Relaxed structures: Si2CGe

Films of Si2CGe with (100) faces were cut to different thicknesses. Each has the bulk's composition, and bare surfaces. Indices refer to the conventional cell of the ordered crystal (Fmm2). The in-plane lattice was held at the bulk's, and all atoms relaxed.

Si2CGe (Fmm2), relaxed in r2SCAN (VASP):
{"group": "Fmm2", "cell": {"a": 3.495, "b": 8.844, "c": 8.465}, "sites": [["C", "4a", 0, 0, 0.1654], ["Ge", "4a", 0, 0, 0.7939], ["Si", "8c", 0, 0.1675, 0.0204]]}

Si2CGe (Fmm2), relaxed in PBEsol (GPAW):
{"group": "Fmm2", "cell": {"a": 3.486, "b": 8.87, "c": 8.467}, "sites": [["C", "4a", 0, 0, 0.1655], ["Ge", "4a", 0, 0, 0.7932], ["Si", "8c", 0, 0.167, 0.0207]]}

The (100) surface of Si2CGe (Fmm2), 3.5 Å film, relaxed in r2SCAN (VASP):
8
Lattice="6.122 0.0081 0 -0.2761 6.1158 0 0 0 14.7432" pbc="T T F"
Ge 1.753 1.837 5.701
Si 3.908 2.349 6.791
Si 2.165 4.013 6.791
C 0.942 0.987 7.36
C 3.865 4.049 7.383
Si 5.364 0.959 7.953
Si 0.709 5.403 7.953
Ge 4.676 4.899 9.043

The (100) surface of Si2CGe (Fmm2), 3.5 Å film, relaxed in PBEsol (GPAW):
8
Lattice="6.1314 -0.0001 0 -0.2848 6.1248 0 0 0 14.7432" pbc="T T F"
Ge 1.741 1.824 5.688
Si 3.918 2.347 6.773
Si 2.162 4.023 6.773
C 0.949 0.994 7.366
C 3.872 4.056 7.377
Si 5.37 0.96 7.97
Si 0.71 5.409 7.97
Ge 4.664 4.886 9.055

The (100) surface of Si2CGe (Fmm2), 5.2 Å film, relaxed in r2SCAN (VASP):
12
Lattice="6.122 0.0081 0 -0.2761 6.1158 0 0 0 16.4864" pbc="T T F"
Ge 1.549 1.622 6.193
Si 3.958 2.275 6.581
Si 2.089 4.059 6.581
C 3.871 4.055 6.745
C 1.114 1.167 8.243
Si 5.303 1.23 8.243
Ge 4.743 4.969 8.243
Si 0.983 5.354 8.243
C 3.871 4.055 9.742
Si 3.958 2.275 9.906
Si 2.089 4.059 9.906
Ge 1.549 1.622 10.294

The (100) surface of Si2CGe (Fmm2), 5.2 Å film, relaxed in PBEsol (GPAW):
12
Lattice="6.1314 -0.0001 0 -0.2848 6.1248 0 0 0 16.4864" pbc="T T F"
Ge 1.534 1.607 6.196
Si 3.962 2.264 6.578
Si 2.078 4.063 6.578
C 3.872 4.056 6.735
C 1.132 1.186 8.243
Si 5.325 1.235 8.243
Ge 4.744 4.969 8.243
Si 0.987 5.377 8.243
C 3.872 4.056 9.751
Si 3.962 2.264 9.908
Si 2.078 4.063 9.908
Ge 1.534 1.607 10.291

The (100) surface of Si2CGe (Fmm2), 7.0 Å film, relaxed in r2SCAN (VASP):
16
Lattice="6.122 0.0081 0 -0.2761 6.1158 0 0 0 18.2296" pbc="T T F"
Ge 1.552 1.626 6.157
Si 3.914 2.246 6.689
Si 2.062 4.014 6.689
C 3.835 4.018 6.917
C 1.056 1.106 8.169
Si 5.285 1.204 8.246
Si 0.957 5.335 8.246
Ge 4.722 4.946 8.373
Ge 1.799 1.884 9.856
Si 4.156 2.282 9.984
Si 2.086 4.257 9.984
C 3.979 4.168 10.06
C 0.913 0.956 11.313
Si 5.261 0.96 11.541
Si 0.715 5.3 11.541
Ge 4.475 4.688 12.073

The (100) surface of Si2CGe (Fmm2), 7.0 Å film, relaxed in PBEsol (GPAW):
16
Lattice="6.1314 -0.0001 0 -0.2848 6.1248 0 0 0 18.2296" pbc="T T F"
Ge 1.536 1.609 6.157
Si 3.914 2.23 6.699
Si 2.046 4.013 6.699
C 3.831 4.013 6.92
C 1.068 1.119 8.165
Si 5.307 1.206 8.254
Si 0.959 5.358 8.254
Ge 4.725 4.95 8.376
Ge 1.802 1.888 9.854
Si 4.167 2.295 9.975
Si 2.099 4.269 9.975
C 3.991 4.181 10.065
C 0.908 0.951 11.309
Si 5.254 0.95 11.531
Si 0.705 5.293 11.531
Ge 4.46 4.672 12.072
